Relaxed structures: NbPdSi

The amount of V in NbPdSi was varied, by putting it in place of one Nb atom in cells of 24 and 12 atoms. In each cell the atoms and the lattice relaxed.

NbPdSi (Pnma), relaxed in HISS:
{"group": "Pnma", "cell": {"a": 6.458, "b": 3.711, "c": 7.414}, "sites": [["Nb", "4c", 0.0266, 0.25, 0.838], ["Pd", "4c", 0.1489, 0.25, 0.4374], ["Si", "4c", 0.2295, 0.75, 0.6315]]}

V substituting for Nb in NbPdSi (Pnma), 12.5% V, relaxed in r2SCAN:
24
Lattice="-6.4386 3.7386 0.0053 6.4386 3.7386 -0.0053 0.0063 -3.7386 -7.4369" pbc="T T T"
Pd -2.262 0.935 -6.975
Pd 4.178 0.935 -6.969
Si -4.7 0.935 -6.469
Si 1.738 0.935 -6.455
Nb -0.176 -0.928 -6.219
Nb -0.176 2.797 -6.219
Nb -3.392 2.789 -4.921
Nb 3.046 2.819 -4.927
Si -1.496 0.935 -4.662
Si 4.953 0.935 -4.688
Pd 0.958 0.935 -4.168
Pd 0.957 4.673 -4.174
Pd -0.952 -0.925 -3.246
Pd -0.952 2.794 -3.246
Si -4.918 2.778 -2.738
Si 1.521 2.83 -2.744
V -3.033 0.935 -2.563
Nb 3.403 0.935 -2.5
Nb 0.18 0.935 -1.226
Nb 0.161 4.673 -1.21
Si -1.753 2.777 -0.987
Si 4.686 2.831 -0.992
Pd -4.168 2.792 -0.471
Pd 2.271 2.816 -0.476

V substituting for Nb in NbPdSi (Pnma), 12.5% V, relaxed in PBEsol:
24
Lattice="-6.3783 3.7362 0.0056 6.3783 3.7362 -0.0056 0.0066 -3.7362 -7.3936" pbc="T T T"
Pd -2.24 0.934 -6.932
Pd 4.142 0.934 -6.935
Si -4.665 0.934 -6.436
Si 1.715 0.934 -6.421
Nb -0.176 -0.927 -6.172
Nb -0.176 2.795 -6.172
Nb -3.362 2.796 -4.909
Nb 3.016 2.808 -4.914
Si 4.904 0.934 -4.658
Si -1.495 0.934 -4.626
Pd 0.947 0.934 -4.14
Pd 0.955 4.67 -4.15
Pd -0.943 -0.926 -3.231
Pd -0.943 2.794 -3.231
Si -4.862 2.775 -2.727
Si 1.517 2.829 -2.733
V -3.003 0.934 -2.523
Nb 3.373 0.934 -2.476
Nb 0.178 0.934 -1.233
Nb 0.161 4.67 -1.214
Si -1.728 2.779 -0.976
Si 4.65 2.826 -0.982
Pd -4.132 2.791 -0.464
Pd 2.246 2.813 -0.47

V substituting for Nb in NbPdSi (Pnma), 12.5% V, relaxed in HSE06:
24
Lattice="-6.4451 3.7142 0.0044 6.4451 3.7142 -0.0044 0.0053 -3.7142 -7.4123" pbc="T T T"
Pd -2.259 0.929 -6.965
Pd 4.18 0.929 -6.939
Si -4.703 0.929 -6.439
Si 1.742 0.929 -6.431
Nb -0.177 -0.922 -6.206
Nb -0.177 2.779 -6.206
Nb -3.392 2.75 -4.883
Nb 3.054 2.822 -4.887
Si -1.482 0.929 -4.654
Si 4.953 0.929 -4.677
Pd 0.971 0.929 -4.162
Pd 0.952 4.643 -4.156
Pd -0.957 -0.924 -3.237
Pd -0.957 2.781 -3.237
Si -4.936 2.765 -2.721
Si 1.509 2.806 -2.726
V -3.032 0.929 -2.591
Nb 3.398 0.929 -2.501
Nb 0.184 0.929 -1.21
Nb 0.167 4.643 -1.202
Si -1.761 2.75 -0.992
Si 4.685 2.821 -0.997
Pd -4.172 2.775 -0.462
Pd 2.274 2.796 -0.467

V substituting for Nb in NbPdSi (Pnma), 12.5% V, relaxed in HISS:
24
Lattice="-6.4518 3.701 0.004 6.4518 3.701 -0.004 0.0047 -3.701 -7.3841" pbc="T T T"
Pd -2.256 0.925 -6.943
Pd 4.178 0.925 -6.919
Si -4.704 0.925 -6.404
Si 1.736 0.925 -6.41
Nb -0.179 -0.925 -6.18
Nb -0.179 2.776 -6.18
Nb -3.393 2.744 -4.863
Nb 3.059 2.808 -4.867
Si 4.96 0.925 -4.667
Si -1.49 0.925 -4.629
Pd 0.963 0.925 -4.156
Pd 0.965 4.626 -4.128
Pd -0.956 -0.937 -3.23
Pd -0.956 2.788 -3.23
Si -4.954 2.769 -2.71
Si 1.498 2.782 -2.714
V -3.013 0.925 -2.582
Nb 3.389 0.925 -2.495
Nb 0.191 0.925 -1.195
Nb 0.169 4.626 -1.201
Si -1.764 2.739 -0.995
Si 4.688 2.813 -0.999
Pd -4.173 2.769 -0.455
Pd 2.279 2.783 -0.459

V substituting for Nb in NbPdSi (Pnma), 25% V, relaxed in r2SCAN:
12
Lattice="0 -3.717 0 -6.4219 0 0.0142 0.0167 0 -7.4249" pbc="T T T"
Pd -2.248 -2.788 -6.956
Si -4.678 -2.788 -6.433
Nb -0.173 -0.929 -6.213
Nb -3.375 -0.929 -4.896
Si -1.485 -2.788 -4.652
Pd -5.457 -2.788 -4.135
Pd -0.945 -0.929 -3.236
Si -4.867 -0.929 -2.717
V -3.012 -2.788 -2.548
Nb -6.26 -2.788 -1.2
Si -1.775 -0.929 -1.009
Pd -4.156 -0.929 -0.47

V substituting for Nb in NbPdSi (Pnma), 25% V, relaxed in PBEsol:
12
Lattice="0 -3.7193 0 -6.3559 0 0.0149 0.0174 0 -7.3815" pbc="T T T"
Pd -2.222 -2.789 -6.917
Si -4.64 -2.789 -6.401
Nb -0.173 -0.93 -6.164
Nb -3.342 -0.93 -4.889
Si -1.479 -2.789 -4.616
Pd -5.398 -2.789 -4.108
Pd -0.934 -0.93 -3.221
Si -4.802 -0.93 -2.709
V -2.979 -2.789 -2.51
Nb -6.196 -2.789 -1.207
Si -1.746 -0.93 -0.995
Pd -4.118 -0.93 -0.462

V substituting for Nb in NbPdSi (Pnma), 25% V, relaxed in HSE06:
12
Lattice="0 -3.6887 0 -6.4404 0 0.0106 0.0126 0 -7.3997" pbc="T T T"
Pd -2.257 -2.766 -6.943
Si -4.693 -2.766 -6.406
Nb -0.181 -0.922 -6.201
Nb -3.376 -0.922 -4.845
Si -1.483 -2.766 -4.647
Pd -5.471 -2.766 -4.132
Pd -0.954 -0.922 -3.225
Si -4.907 -0.922 -2.698
V -3.028 -2.766 -2.572
Nb -6.264 -2.766 -1.19
Si -1.788 -0.922 -1.018
Pd -4.164 -0.922 -0.457

V substituting for Nb in NbPdSi (Pnma), 25% V, relaxed in HISS:
12
Lattice="0 -3.6828 0 -6.4482 0 0.0069 0.0085 0 -7.3591" pbc="T T T"
Pd -2.258 -2.762 -6.911
Si -4.703 -2.762 -6.371
Nb -0.184 -0.921 -6.159
Nb -3.387 -0.921 -4.826
Si -1.505 -2.762 -4.614
Pd -5.484 -2.762 -4.111
Pd -0.95 -0.921 -3.221
Si -4.933 -0.921 -2.688
V -3.024 -2.762 -2.556
Nb -6.255 -2.762 -1.184
Si -1.792 -0.921 -1.024
Pd -4.161 -0.921 -0.448
